Relaxed structures: In3GaSb4

Films of In3GaSb4 with (010) faces were cut to different thicknesses. Each has the bulk's composition, and bare surfaces. Indices refer to the conventional cell of the ordered crystal (Cm). On the cubic axes of the simpler crystal in which Ga and In aren't told apart, (010) is of the type {110}. The in-plane lattice was held at the bulk's, and all atoms relaxed.

In3GaSb4 (Cm), relaxed in PBE (VASP):
{"group": "Cm", "cell": {"a": 15.316, "b": 4.629, "c": 7.99, "beta": 100.11}, "sites": [["Ga", "2a", 0.2503, 0, 0.75], ["In", "2a", 0.0016, 0.5, 0.505], ["In", "2a", 0.2501, 0.5, 0.2499], ["In", "2a", 0.4977, 0.5, 0.9948], ["Sb", "2a", 0.0603, 0.5, 0.1865], ["Sb", "2a", 0.0712, 0, 0.6905], ["Sb", "2a", 0.3074, 0.5, 0.9231], ["Sb", "2a", 0.3114, 0, 0.4503]]}

The (010) surface of In3GaSb4 (Cm), 4.6 Å film, relaxed in PBE (VASP):
16
Lattice="7.9904 -0.0001 0 -2.6878 15.0788 0 0 0 15.3145" pbc="T T F"
Sb 3.774 14.037 6.035
Sb 3.673 2.773 6.243
Sb 1.141 6.303 6.241
Sb -1.462 10.246 6.225
In 4.18 0.146 7.278
In 4.168 11.491 7.272
Ga 1.512 3.895 7.378
In -1.098 7.655 7.406
In 0.246 0.115 7.908
Ga 0.168 11.435 7.936
In 5.512 3.951 8.043
In 2.836 7.685 8.037
Sb -0.118 2.707 9.089
Sb 2.329 10.312 9.071
Sb -0.202 13.842 9.073
Sb 5.118 6.497 9.28

The (010) surface of In3GaSb4 (Cm), 6.9 Å film, relaxed in PBE (VASP):
24
Lattice="7.9904 -0.0001 0 -2.6878 15.0788 0 0 0 17.629" pbc="T T F"
Sb 3.859 2.893 6.229
Sb 1.395 6.441 6.209
Sb 4.006 14.213 6.168
Sb -1.176 10.469 6.325
In 4.137 0.135 6.925
In -1.07 7.675 6.929
In 4.203 11.475 6.946
Ga 1.511 3.896 7.035
Sb -0.163 2.744 8.814
In 5.016 3.594 8.814
Sb 5.123 6.488 8.814
In 2.361 7.339 8.814
Sb 2.365 10.268 8.814
Ga -0.253 11.122 8.814
Sb -0.237 13.87 8.814
In 5.031 14.894 8.814
Ga 1.511 3.896 10.594
In 4.137 0.135 10.704
In -1.07 7.675 10.7
In 4.203 11.475 10.683
Sb -1.176 10.469 11.304
Sb 3.859 2.893 11.4
Sb 1.395 6.441 11.42
Sb 4.006 14.213 11.461

The (010) surface of In3GaSb4 (Cm), 9.3 Å film, relaxed in PBE (VASP):
32
Lattice="7.9904 -0.0001 0 -2.6878 15.0788 0 0 0 19.9434" pbc="T T F"
Sb 1.36 6.426 6.139
Sb 4.005 14.205 6.084
Sb 3.867 2.894 6.225
Sb -1.202 10.462 6.322
In 4.218 0.173 7.042
In 4.228 11.527 7.047
Ga 1.566 3.944 7.126
In -1.027 7.701 7.062
In 2.47 7.412 8.615
In 5.19 14.998 8.589
In 5.169 3.671 8.685
Ga -0.157 11.203 8.705
Sb -0.054 2.8 8.928
Sb 5.185 6.537 8.942
Sb 2.412 10.297 8.868
Sb -0.147 13.918 8.915
Sb 1.196 6.379 11.029
Sb -1.398 10.339 11.016
Sb 3.841 14.076 11.001
Sb 3.756 2.758 11.075
Ga 1.187 3.664 11.239
In 3.825 11.21 11.259
In 1.126 14.952 11.329
In 6.533 7.459 11.354
Ga 0.222 11.484 12.817
In 0.317 0.162 12.882
In 5.572 3.987 12.897
In 2.874 7.712 12.902
Sb 0.142 2.923 13.622
Sb 2.523 10.433 13.718
Sb 0.016 13.966 13.805
Sb 5.349 6.665 13.86

The (010) surface of In3GaSb4 (Cm), 11.6 Å film, relaxed in PBE (VASP):
40
Lattice="7.9904 -0.0001 0 -2.6878 15.0788 0 0 0 22.2579" pbc="T T F"
Sb 4.058 14.247 6.136
Sb 3.894 2.919 6.234
Sb 1.424 6.453 6.175
Sb -1.147 10.509 6.377
In 4.236 0.189 6.992
In -0.981 7.731 6.999
In 4.26 11.552 7.031
Ga 1.587 3.955 7.117
In 5.164 3.672 8.726
In 2.482 7.416 8.693
In 5.183 14.998 8.694
Sb 5.2 6.536 8.812
Sb 2.428 10.304 8.82
Ga -0.141 11.206 8.799
Sb -0.146 13.916 8.822
Sb -0.058 2.805 8.895
Sb 3.795 2.799 11.129
Ga 1.225 3.706 11.129
Sb 1.256 6.419 11.129
In 6.583 7.491 11.129
Sb -1.329 10.376 11.129
In 3.891 11.237 11.129
Sb 3.887 14.115 11.129
In 1.161 15.002 11.129
Sb -0.058 2.805 13.363
Sb 5.2 6.536 13.446
Sb 2.428 10.304 13.438
Sb -0.146 13.916 13.436
In 5.164 3.672 13.532
Ga -0.141 11.206 13.459
In 2.482 7.416 13.565
In 5.183 14.998 13.564
Ga 1.587 3.955 15.141
In 4.26 11.552 15.227
In 4.236 0.189 15.266
In -0.981 7.731 15.259
Sb -1.147 10.509 15.881
Sb 3.894 2.919 16.024
Sb 1.424 6.453 16.083
Sb 4.058 14.247 16.122
